Relaxed structures: Zr8Si

Films of Zr8Si with (001) faces were cut to different thicknesses. Each has the bulk's composition, and bare surfaces. The in-plane lattice was held at the bulk's, and all atoms relaxed.

The (001) surface of Zr8Si (I4/mmm), 4.2 Å film, relaxed in r2SCAN (VASP):
18
Lattice="9.5861 0 0 0 9.5861 0 0 0 15.0913" pbc="T T F"
Zr 4.793 1.654 6.498
Zr 1.654 4.793 6.498
Zr 7.932 4.793 6.498
Zr 4.793 7.932 6.498
Zr 1.567 1.567 6.625
Zr 8.019 1.567 6.625
Zr 1.567 8.019 6.625
Zr 8.019 8.019 6.625
Si 4.793 4.793 6.816
Si 0 0 8.275
Zr 3.226 3.226 8.466
Zr 6.36 3.226 8.466
Zr 3.226 6.36 8.466
Zr 6.36 6.36 8.466
Zr 3.139 0 8.593
Zr 6.447 0 8.593
Zr 0 3.139 8.593
Zr 0 6.447 8.593

The (001) surface of Zr8Si (I4/mmm), 4.2 Å film, relaxed in PBEsol (VASP):
18
Lattice="9.4894 0 0 0 9.4894 0 0 0 15.0913" pbc="T T F"
Zr 4.745 1.646 6.512
Zr 1.646 4.745 6.512
Zr 7.843 4.745 6.512
Zr 4.745 7.843 6.512
Zr 1.556 1.556 6.62
Zr 7.934 1.556 6.62
Zr 1.556 7.934 6.62
Zr 7.934 7.934 6.62
Si 4.745 4.745 6.809
Si 0 0 8.283
Zr 3.189 3.189 8.472
Zr 6.301 3.189 8.472
Zr 3.189 6.301 8.472
Zr 6.301 6.301 8.472
Zr 3.098 0 8.579
Zr 6.391 0 8.579
Zr 0 3.098 8.579
Zr 0 6.391 8.579

The (001) surface of Zr8Si (I4/mmm), 6.3 Å film, relaxed in r2SCAN (VASP):
27
Lattice="9.5861 0 0 0 9.5861 0 0 0 17.1827" pbc="T T F"
Zr 4.793 1.823 6.412
Zr 1.823 4.793 6.412
Zr 7.763 4.793 6.412
Zr 4.793 7.763 6.412
Si 4.793 4.793 6.594
Zr 1.526 1.526 6.667
Zr 8.06 1.526 6.667
Zr 1.526 8.06 6.667
Zr 8.06 8.06 6.667
Si 0 0 8.591
Zr 3.216 0 8.591
Zr 6.37 0 8.591
Zr 0 3.216 8.591
Zr 3.221 3.221 8.591
Zr 6.365 3.221 8.591
Zr 0 6.37 8.591
Zr 3.221 6.365 8.591
Zr 6.365 6.365 8.591
Zr 1.526 1.526 10.516
Zr 8.06 1.526 10.516
Zr 1.526 8.06 10.516
Zr 8.06 8.06 10.516
Si 4.793 4.793 10.589
Zr 4.793 1.823 10.771
Zr 1.823 4.793 10.771
Zr 7.763 4.793 10.771
Zr 4.793 7.763 10.771

The (001) surface of Zr8Si (I4/mmm), 6.3 Å film, relaxed in PBEsol (VASP):
27
Lattice="9.4894 0 0 0 9.4894 0 0 0 17.1827" pbc="T T F"
Zr 4.745 1.782 6.449
Zr 1.782 4.745 6.449
Zr 7.707 4.745 6.449
Zr 4.745 7.707 6.449
Si 4.745 4.745 6.603
Zr 1.515 1.515 6.688
Zr 7.974 1.515 6.688
Zr 1.515 7.974 6.688
Zr 7.974 7.974 6.688
Si 0 0 8.591
Zr 3.188 0 8.591
Zr 6.302 0 8.591
Zr 0 3.188 8.591
Zr 3.202 3.202 8.591
Zr 6.288 3.202 8.591
Zr 0 6.302 8.591
Zr 3.202 6.288 8.591
Zr 6.288 6.288 8.591
Zr 1.515 1.515 10.495
Zr 7.974 1.515 10.495
Zr 1.515 7.974 10.495
Zr 7.974 7.974 10.495
Si 4.745 4.745 10.58
Zr 4.745 1.782 10.733
Zr 1.782 4.745 10.733
Zr 7.707 4.745 10.733
Zr 4.745 7.707 10.733

The (001) surface of Zr8Si (I4/mmm), 8.4 Å film, relaxed in r2SCAN (VASP):
36
Lattice="9.5861 0 0 0 9.5861 0 0 0 19.274" pbc="T T F"
Zr 4.793 1.825 6.438
Zr 1.825 4.793 6.438
Zr 7.761 4.793 6.438
Zr 4.793 7.761 6.438
Zr 1.531 1.531 6.616
Zr 8.055 1.531 6.616
Si 4.793 4.793 6.596
Zr 1.531 8.055 6.616
Zr 8.055 8.055 6.616
Si 0 0 8.549
Zr 3.14 0 8.524
Zr 6.446 0 8.524
Zr 0 3.14 8.524
Zr 0 6.446 8.524
Zr 3.26 3.26 8.59
Zr 6.327 3.26 8.59
Zr 3.26 6.327 8.59
Zr 6.327 6.327 8.59
Zr 1.533 1.533 10.684
Zr 8.053 1.533 10.684
Zr 4.793 1.653 10.75
Zr 1.653 4.793 10.75
Si 4.793 4.793 10.725
Zr 7.933 4.793 10.75
Zr 4.793 7.933 10.75
Zr 1.533 8.053 10.684
Zr 8.053 8.053 10.684
Si 0 0 12.678
Zr 3.262 3.262 12.658
Zr 6.324 3.262 12.658
Zr 3.262 6.324 12.658
Zr 6.324 6.324 12.658
Zr 2.968 0 12.836
Zr 6.618 0 12.836
Zr 0 2.968 12.836
Zr 0 6.618 12.836

The (001) surface of Zr8Si (I4/mmm), 8.4 Å film, relaxed in PBEsol (VASP):
36
Lattice="9.4894 0 0 0 9.4894 0 0 0 19.274" pbc="T T F"
Zr 4.745 1.787 6.502
Zr 1.787 4.745 6.502
Zr 7.703 4.745 6.502
Zr 4.745 7.703 6.502
Si 4.745 4.745 6.637
Zr 1.52 1.52 6.655
Zr 7.969 1.52 6.655
Zr 1.52 7.969 6.655
Zr 7.969 7.969 6.655
Si 0 0 8.559
Zr 3.106 0 8.551
Zr 6.383 0 8.551
Zr 0 3.106 8.551
Zr 3.233 3.233 8.615
Zr 6.256 3.233 8.615
Zr 3.233 6.256 8.615
Zr 6.256 6.256 8.615
Zr 0 6.383 8.551
Zr 1.511 1.511 10.659
Zr 7.978 1.511 10.659
Zr 4.745 1.638 10.723
Zr 1.638 4.745 10.723
Si 4.745 4.745 10.715
Zr 7.851 4.745 10.723
Zr 4.745 7.851 10.723
Zr 1.511 7.978 10.659
Zr 7.978 7.978 10.659
Si 0 0 12.637
Zr 3.224 3.224 12.619
Zr 6.265 3.224 12.619
Zr 3.224 6.265 12.619
Zr 6.265 6.265 12.619
Zr 2.958 0 12.772
Zr 6.532 0 12.772
Zr 0 2.958 12.772
Zr 0 6.532 12.772
